Relaxed structures: Mg2Zn3S3Te2

A uniaxial stress strained Mg2Zn3S3Te2 along [1-100]. Positive strain is tensile. Indices refer to the conventional cell of the ordered crystal (R3m). The atoms and the rest of the lattice relaxed, so that the only stress is the imposed one.

Mg2Zn3S3Te2 (R3m), relaxed in AM05 (SIESTA):
{"group": "R3m", "cell": {"a": 4.132, "c": 50.19}, "sites": [["Mg", "3a", 0, 0, 0.0003], ["Mg", "3a", 0, 0, 0.1376], ["S", "3a", 0, 0, 0.4845], ["S", "3a", 0, 0, 0.6807], ["S", "3a", 0, 0, 0.9507], ["Te", "3a", 0, 0, 0.0814], ["Te", "3a", 0, 0, 0.2184], ["Zn", "3a", 0, 0, 0.2716], ["Zn", "3a", 0, 0, 0.531], ["Zn", "3a", 0, 0, 0.7272]]}

Mg2Zn3S3Te2 (R3m), -1% uniaxial strain along [1-100], relaxed in HSE06 (our DFT code):
{"group": "Cm", "cell": {"a": 7.076, "b": 4.143, "c": 16.916, "beta": 98.08}, "sites": [["Mg", "2a", 0.0018, 0, 0.9994], ["Mg", "2a", 0.3609, 0.5, 0.5879], ["S", "2a", 0.0118, 0.5, 0.5467], ["S", "2a", 0.05, 0, 0.1469], ["S", "2a", 0.3231, 0, 0.9582], ["Te", "2a", 0.2804, 0.5, 0.3448], ["Te", "2a", 0.4187, 0.5, 0.7556], ["Zn", "2a", 0.229, 0.5, 0.1858], ["Zn", "2a", 0.2752, 0, 0.8183], ["Zn", "2a", 0.4657, 0, 0.4065]]}

Mg2Zn3S3Te2 (R3m), -1% uniaxial strain along [1-100], relaxed in PBEsol (our DFT code):
{"group": "Cm", "cell": {"a": 7.02, "b": 4.111, "c": 16.758, "beta": 98.11}, "sites": [["Mg", "2a", 0.0014, 0, 0.9998], ["Mg", "2a", 0.3614, 0.5, 0.5874], ["S", "2a", 0.0119, 0.5, 0.5455], ["S", "2a", 0.0507, 0, 0.1484], ["S", "2a", 0.3227, 0, 0.9579], ["Te", "2a", 0.281, 0.5, 0.3445], ["Te", "2a", 0.418, 0.5, 0.7561], ["Zn", "2a", 0.2291, 0.5, 0.186], ["Zn", "2a", 0.2744, 0, 0.8185], ["Zn", "2a", 0.4661, 0, 0.4058]]}

Mg2Zn3S3Te2 (R3m), -1% uniaxial strain along [1-100], relaxed in r2SCAN (our DFT code):
{"group": "Cm", "cell": {"a": 7.054, "b": 4.13, "c": 16.864, "beta": 98.08}, "sites": [["Mg", "2a", 0.0018, 0, 0.9997], ["Mg", "2a", 0.3609, 0.5, 0.5877], ["S", "2a", 0.0116, 0.5, 0.5459], ["S", "2a", 0.0503, 0, 0.1475], ["S", "2a", 0.3231, 0, 0.958], ["Te", "2a", 0.2805, 0.5, 0.3447], ["Te", "2a", 0.4187, 0.5, 0.756], ["Zn", "2a", 0.2292, 0.5, 0.1861], ["Zn", "2a", 0.2751, 0, 0.8184], ["Zn", "2a", 0.4656, 0, 0.4061]]}

Mg2Zn3S3Te2 (R3m), -1% uniaxial strain along [1-100], relaxed in AM05 (SIESTA):
{"group": "Cm", "cell": {"a": 7.085, "b": 4.148, "c": 16.936, "beta": 98.07}, "sites": [["Mg", "2a", 0.0012, 0, 0.9995], ["Mg", "2a", 0.3611, 0.5, 0.5876], ["S", "2a", 0.0119, 0.5, 0.5462], ["S", "2a", 0.0505, 0, 0.1478], ["S", "2a", 0.3226, 0, 0.9578], ["Te", "2a", 0.2808, 0.5, 0.3445], ["Te", "2a", 0.4184, 0.5, 0.7557], ["Zn", "2a", 0.2289, 0.5, 0.1853], ["Zn", "2a", 0.275, 0, 0.8187], ["Zn", "2a", 0.4663, 0, 0.4069]]}

Mg2Zn3S3Te2 (R3m), +1% uniaxial strain along [1-100], relaxed in HSE06 (our DFT code):
{"group": "Cm", "cell": {"a": 7.219, "b": 4.111, "c": 16.847, "beta": 98.15}, "sites": [["Mg", "2a", 0.3641, 0.5, 0.5874], ["Mg", "2a", 0.4978, 0.5, 0.999], ["S", "2a", 0.0192, 0.5, 0.5471], ["S", "2a", 0.048, 0, 0.1471], ["S", "2a", 0.3161, 0, 0.9586], ["Te", "2a", 0.2828, 0.5, 0.3452], ["Te", "2a", 0.4186, 0.5, 0.756], ["Zn", "2a", 0.2279, 0.5, 0.1854], ["Zn", "2a", 0.2704, 0, 0.818], ["Zn", "2a", 0.4717, 0, 0.4063]]}

Mg2Zn3S3Te2 (R3m), +1% uniaxial strain along [1-100], relaxed in PBEsol (our DFT code):
{"group": "Cm", "cell": {"a": 7.162, "b": 4.078, "c": 16.681, "beta": 98.14}, "sites": [["Mg", "2a", 0.3635, 0.5, 0.5869], ["Mg", "2a", 0.4982, 0.5, 0.9992], ["S", "2a", 0.0185, 0.5, 0.546], ["S", "2a", 0.0484, 0, 0.1486], ["S", "2a", 0.3162, 0, 0.9584], ["Te", "2a", 0.2825, 0.5, 0.345], ["Te", "2a", 0.4194, 0.5, 0.7565], ["Zn", "2a", 0.2278, 0.5, 0.1856], ["Zn", "2a", 0.271, 0, 0.8182], ["Zn", "2a", 0.4712, 0, 0.4056]]}

Mg2Zn3S3Te2 (R3m), +1% uniaxial strain along [1-100], relaxed in r2SCAN (our DFT code):
{"group": "Cm", "cell": {"a": 7.196, "b": 4.098, "c": 16.795, "beta": 98.15}, "sites": [["Mg", "2a", 0.364, 0.5, 0.5872], ["Mg", "2a", 0.498, 0.5, 0.9992], ["S", "2a", 0.0189, 0.5, 0.5464], ["S", "2a", 0.0482, 0, 0.1477], ["S", "2a", 0.316, 0, 0.9584], ["Te", "2a", 0.2829, 0.5, 0.3451], ["Te", "2a", 0.4188, 0.5, 0.7563], ["Zn", "2a", 0.2279, 0.5, 0.1857], ["Zn", "2a", 0.2706, 0, 0.8181], ["Zn", "2a", 0.4716, 0, 0.4058]]}

Mg2Zn3S3Te2 (R3m), +1% uniaxial strain along [1-100], relaxed in AM05 (SIESTA):
{"group": "Cm", "cell": {"a": 7.229, "b": 4.116, "c": 16.861, "beta": 98.15}, "sites": [["Mg", "2a", 0.3637, 0.5, 0.587], ["Mg", "2a", 0.4981, 0.5, 0.999], ["S", "2a", 0.0189, 0.5, 0.5467], ["S", "2a", 0.0479, 0, 0.148], ["S", "2a", 0.3161, 0, 0.9582], ["Te", "2a", 0.2827, 0.5, 0.345], ["Te", "2a", 0.4191, 0.5, 0.7561], ["Zn", "2a", 0.2272, 0.5, 0.1849], ["Zn", "2a", 0.2711, 0, 0.8183], ["Zn", "2a", 0.4719, 0, 0.4067]]}

Mg2Zn3S3Te2 (R3m), +2% uniaxial strain along [1-100], relaxed in HSE06 (our DFT code):
{"group": "Cm", "cell": {"a": 7.29, "b": 4.096, "c": 16.809, "beta": 98.19}, "sites": [["Mg", "2a", 0.3655, 0.5, 0.5872], ["Mg", "2a", 0.4961, 0.5, 0.9987], ["S", "2a", 0.0225, 0.5, 0.5474], ["S", "2a", 0.0471, 0, 0.1471], ["S", "2a", 0.313, 0, 0.9588], ["Te", "2a", 0.284, 0.5, 0.3455], ["Te", "2a", 0.4187, 0.5, 0.7562], ["Zn", "2a", 0.2269, 0.5, 0.1853], ["Zn", "2a", 0.2685, 0, 0.8178], ["Zn", "2a", 0.4745, 0, 0.4062]]}

Mg2Zn3S3Te2 (R3m), +2% uniaxial strain along [1-100], relaxed in PBEsol (our DFT code):
{"group": "Cm", "cell": {"a": 7.233, "b": 4.063, "c": 16.641, "beta": 98.21}, "sites": [["Mg", "2a", 0.3655, 0.5, 0.5866], ["Mg", "2a", 0.4961, 0.5, 0.9989], ["S", "2a", 0.0226, 0.5, 0.5464], ["S", "2a", 0.0474, 0, 0.1487], ["S", "2a", 0.3125, 0, 0.9587], ["Te", "2a", 0.2839, 0.5, 0.3452], ["Te", "2a", 0.4189, 0.5, 0.7567], ["Zn", "2a", 0.2271, 0.5, 0.1854], ["Zn", "2a", 0.2685, 0, 0.818], ["Zn", "2a", 0.4742, 0, 0.4055]]}

Mg2Zn3S3Te2 (R3m), +2% uniaxial strain along [1-100], relaxed in r2SCAN (our DFT code):
{"group": "Cm", "cell": {"a": 7.268, "b": 4.083, "c": 16.759, "beta": 98.19}, "sites": [["Mg", "2a", 0.3657, 0.5, 0.587], ["Mg", "2a", 0.4961, 0.5, 0.9989], ["S", "2a", 0.0225, 0.5, 0.5466], ["S", "2a", 0.0472, 0, 0.1478], ["S", "2a", 0.3127, 0, 0.9586], ["Te", "2a", 0.284, 0.5, 0.3454], ["Te", "2a", 0.4187, 0.5, 0.7565], ["Zn", "2a", 0.227, 0.5, 0.1856], ["Zn", "2a", 0.2684, 0, 0.818], ["Zn", "2a", 0.4744, 0, 0.4057]]}

Mg2Zn3S3Te2 (R3m), +2% uniaxial strain along [1-100], relaxed in r2SCAN+rVV10 (our DFT code):
{"group": "Cm", "cell": {"a": 7.239, "b": 4.066, "c": 16.686, "beta": 98.18}, "sites": [["Mg", "2a", 0.3656, 0.5, 0.5869], ["Mg", "2a", 0.4959, 0.5, 0.999], ["S", "2a", 0.0227, 0.5, 0.5467], ["S", "2a", 0.0471, 0, 0.148], ["S", "2a", 0.3124, 0, 0.9589], ["Te", "2a", 0.2842, 0.5, 0.3451], ["Te", "2a", 0.4186, 0.5, 0.7564], ["Zn", "2a", 0.2271, 0.5, 0.1853], ["Zn", "2a", 0.2682, 0, 0.8181], ["Zn", "2a", 0.4747, 0, 0.4056]]}

Mg2Zn3S3Te2 (R3m), +2% uniaxial strain along [1-100], relaxed in AM05 (SIESTA):
{"group": "Cm", "cell": {"a": 7.3, "b": 4.1, "c": 16.822, "beta": 98.22}, "sites": [["Mg", "2a", 0.3662, 0.5, 0.5867], ["Mg", "2a", 0.4963, 0.5, 0.9986], ["S", "2a", 0.0232, 0.5, 0.547], ["S", "2a", 0.0465, 0, 0.1481], ["S", "2a", 0.3127, 0, 0.9585], ["Te", "2a", 0.2843, 0.5, 0.3453], ["Te", "2a", 0.4183, 0.5, 0.7563], ["Zn", "2a", 0.226, 0.5, 0.1847], ["Zn", "2a", 0.268, 0, 0.8181], ["Zn", "2a", 0.4752, 0, 0.4066]]}

Mg2Zn3S3Te2 (R3m), +2% uniaxial strain along [1-100], other dimensions held, relaxed in HSE06 (our DFT code):
{"group": "Cm", "cell": {"a": 7.29, "b": 4.126, "c": 16.889, "beta": 98.27}, "sites": [["Mg", "2a", 0.365, 0.5, 0.5872], ["Mg", "2a", 0.4971, 0.5, 0.9988], ["S", "2a", 0.0208, 0.5, 0.5471], ["S", "2a", 0.0476, 0, 0.1471], ["S", "2a", 0.3147, 0, 0.9586], ["Te", "2a", 0.2832, 0.5, 0.3456], ["Te", "2a", 0.4185, 0.5, 0.7563], ["Zn", "2a", 0.2273, 0.5, 0.1855], ["Zn", "2a", 0.2695, 0, 0.8178], ["Zn", "2a", 0.4728, 0, 0.4061]]}

Mg2Zn3S3Te2 (R3m), +2% uniaxial strain along [1-100], other dimensions held, relaxed in PBEsol (our DFT code):
{"group": "Cm", "cell": {"a": 7.233, "b": 4.094, "c": 16.727, "beta": 98.29}, "sites": [["Mg", "2a", 0.3643, 0.5, 0.5867], ["Mg", "2a", 0.4977, 0.5, 0.999], ["S", "2a", 0.0201, 0.5, 0.546], ["S", "2a", 0.0478, 0, 0.1486], ["S", "2a", 0.3149, 0, 0.9584], ["Te", "2a", 0.2829, 0.5, 0.3454], ["Te", "2a", 0.4193, 0.5, 0.7569], ["Zn", "2a", 0.2271, 0.5, 0.1857], ["Zn", "2a", 0.2702, 0, 0.818], ["Zn", "2a", 0.4724, 0, 0.4054]]}

Mg2Zn3S3Te2 (R3m), +2% uniaxial strain along [1-100], other dimensions held, relaxed in r2SCAN (our DFT code):
{"group": "Cm", "cell": {"a": 7.268, "b": 4.114, "c": 16.838, "beta": 98.27}, "sites": [["Mg", "2a", 0.3648, 0.5, 0.5871], ["Mg", "2a", 0.4973, 0.5, 0.999], ["S", "2a", 0.0205, 0.5, 0.5464], ["S", "2a", 0.0477, 0, 0.1477], ["S", "2a", 0.3146, 0, 0.9584], ["Te", "2a", 0.2834, 0.5, 0.3455], ["Te", "2a", 0.4187, 0.5, 0.7566], ["Zn", "2a", 0.2272, 0.5, 0.1858], ["Zn", "2a", 0.2697, 0, 0.8179], ["Zn", "2a", 0.4728, 0, 0.4056]]}

Mg2Zn3S3Te2 (R3m), +2% uniaxial strain along [1-100], other dimensions held, relaxed in AM05 (SIESTA):
{"group": "Cm", "cell": {"a": 7.3, "b": 4.132, "c": 16.906, "beta": 98.28}, "sites": [["Mg", "2a", 0.3654, 0.5, 0.5868], ["Mg", "2a", 0.4975, 0.5, 0.9987], ["S", "2a", 0.0211, 0.5, 0.5467], ["S", "2a", 0.047, 0, 0.1481], ["S", "2a", 0.3148, 0, 0.9582], ["Te", "2a", 0.2831, 0.5, 0.3454], ["Te", "2a", 0.4188, 0.5, 0.7564], ["Zn", "2a", 0.2263, 0.5, 0.1851], ["Zn", "2a", 0.2699, 0, 0.8181], ["Zn", "2a", 0.4729, 0, 0.4065]]}
